Crystal record: Pb3GeS4 (R-3m)

This crystal was derived from Pb3SnS4 (R-3m; itself made from PbS by substitution) by replacing Sn by Ge.

Our DFT code relaxed the cell in HSE06, with our DFT code's soft PAW datasets, plane waves to 420 eV, Gaussian smearing of 0.02 eV. That geometry also served for the hybrid HSEsol+SOC (our DFT code). A copy was also relaxed with r2SCAN (our DFT code) and the machine-learned potential PET-MAD-S 1.6.

Computing times, on virtual CPUs of a shared Intel Xeon server
Method | k-points | One run
HSE06 (our DFT code) | 7×7×7 | 68 s on 8 CPUs
r2SCAN (our DFT code) | 7×7×7 | 1.7 min on 1 CPU
mBJ (VASP) | 7×7×7 | not given
HSEsol+SOC (our DFT code) | 4×4×4 | 3.5 min on 6 CPUs
PET-MAD-S 1.6 | n/a | under 1 s on 1 CPU
One run is the wall time to compute the 8-atom cell from scratch, at fixed geometry with those k-points, plus any analysis of its bands, orbitals and charges, which differs between methods.

A machine-learned potential finds that this structure, once disturbed, distorts and gains at least 9 meV per atom. The formation energy's elemental references include the S8 molecule. HSEsol is HSE06's screened hybrid on PBEsol in place of PBE.

Property | Method and value
Band gap (eV) | HSE06 gives 0.66, r2SCAN gives 0.48, HSEsol+SOC gives 0.21
Formation energy (eV/atom) | HSE06 gives −0.436, r2SCAN gives −0.533, PET-MAD-S 1.6 gives −0.555
Volume per atom (Å³) | HSE06 gives 24.77, r2SCAN gives 24.84, PET-MAD-S 1.6 gives 25.02
Bulk modulus (GPa) | PET-MAD-S 1.6 gives 58
Shear modulus (GPa) | PET-MAD-S 1.6 gives 30
Debye temperature from elasticity (K) | PET-MAD-S 1.6 gives 237

In HSE06 the gap is direct.

The polar vibrations of monochalcogenides of Ge, Sn or Pb are sensitive to the pseudopotential, the basis and, with a narrow gap or none, the k-mesh. Under one functional, two programs can differ on them by tens of cm⁻¹, and even on whether the cell is stable, so a difference between methods needn't come from the functional. At 0 K, PBEsol in our DFT code finds it unstable, with imaginary vibration at the zone centre (down to 54i cm⁻¹).

data_Pb3GeS4
_symmetry_space_group_name_H-M 'R-3m'
_symmetry_Int_Tables_number 166
_cell_length_a 4.114
_cell_length_b 4.114
_cell_length_c 40.567
_cell_angle_alpha 90
_cell_angle_beta 90
_cell_angle_gamma 120
loop_
_atom_site_label
_atom_site_fract_x
_atom_site_fract_y
_atom_site_fract_z
S1 0 0 0.369
S2 0 0 0.1231
Ge1 0 0 0
Pb1 0 0 0.2539
Pb2 0 0 0.5

Ge has 6 S at 2.78 Å; Pb has 6 S at 2.96 to 2.97 Å.